Relaxed structures: In2GaAlAs2P2

Shear strain was applied to In2GaAlAs2P2 between [100] and [010]. The strain is the decrease of the right angle between them, in hundredths of a radian. Indices refer to the conventional cell of the ordered crystal (Pmm2). Only the atoms relaxed in the strained cells.

In2GaAlAs2P2 (Pmm2), relaxed in LDA (VASP):
{"group": "Pmm2", "cell": {"a": 4.043, "b": 8.091, "c": 11.469}, "sites": [["Al", "1b", 0, 0.5, 0.0093], ["Al", "1b", 0, 0.5, 0.4916], ["As", "1c", 0.5, 0, 0.6103], ["As", "1d", 0.5, 0.5, 0.6106], ["As", "2g", 0, 0.2499, 0.8896], ["Ga", "1a", 0, 0, 0.0078], ["Ga", "1a", 0, 0, 0.4914], ["In", "2h", 0.5, 0.249, 0.25], ["In", "2h", 0.5, 0.2497, 0.75], ["P", "1c", 0.5, 0, 0.1184], ["P", "1d", 0.5, 0.5, 0.1195], ["P", "2g", 0, 0.2491, 0.3811]]}

In2GaAlAs2P2 (Pmm2), +1.5% shear strain between [100] and [010], relaxed in LDA (VASP):
{"group": "P2", "cell": {"a": 4.043, "b": 11.469, "c": 8.091, "beta": 90.86}, "sites": [["Al", "1b", 0, 0.0093, 0.5], ["Al", "1b", 0, 0.4916, 0.5], ["As", "1c", 0.5, 0.6103, 0], ["As", "1d", 0.5, 0.6106, 0.5], ["As", "2e", 0.0009, 0.8896, 0.2499], ["Ga", "1a", 0, 0.0078, 0], ["Ga", "1a", 0, 0.4914, 0], ["In", "2e", 0.4991, 0.75, 0.7503], ["In", "2e", 0.4997, 0.25, 0.751], ["P", "1c", 0.5, 0.1184, 0], ["P", "1d", 0.5, 0.1195, 0.5], ["P", "2e", 0.0004, 0.3811, 0.2491]]}

In2GaAlAs2P2 (Pmm2), +3% shear strain between [100] and [010], relaxed in LDA (VASP):
{"group": "P2", "cell": {"a": 4.043, "b": 11.469, "c": 8.092, "beta": 91.72}, "sites": [["Al", "1b", 0, 0.0093, 0.5], ["Al", "1b", 0, 0.4916, 0.5], ["As", "1c", 0.5, 0.6103, 0], ["As", "1d", 0.5, 0.6106, 0.5], ["As", "2e", 0.0011, 0.8896, 0.2499], ["Ga", "1a", 0, 0.0078, 0], ["Ga", "1a", 0, 0.4914, 0], ["In", "2e", 0.499, 0.75, 0.7503], ["In", "2e", 0.4993, 0.25, 0.751], ["P", "1c", 0.5, 0.1184, 0], ["P", "1d", 0.5, 0.1195, 0.5], ["P", "2e", 0.0008, 0.3811, 0.2491]]}

In2GaAlAs2P2 (Pmm2), +4.5% shear strain between [100] and [010], relaxed in LDA (VASP):
{"group": "P2", "cell": {"a": 4.044, "b": 11.469, "c": 8.093, "beta": 92.58}, "sites": [["Al", "1b", 0, 0.0093, 0.5], ["Al", "1b", 0, 0.4916, 0.5], ["As", "1c", 0.5, 0.6103, 0], ["As", "1d", 0.5, 0.6106, 0.5], ["As", "2e", 0.0018, 0.8896, 0.25], ["Ga", "1a", 0, 0.0078, 0], ["Ga", "1a", 0, 0.4914, 0], ["In", "2e", 0.4983, 0.75, 0.7503], ["In", "2e", 0.499, 0.25, 0.751], ["P", "1c", 0.5, 0.1183, 0], ["P", "1d", 0.5, 0.1195, 0.5], ["P", "2e", 0.0011, 0.3811, 0.2492]]}
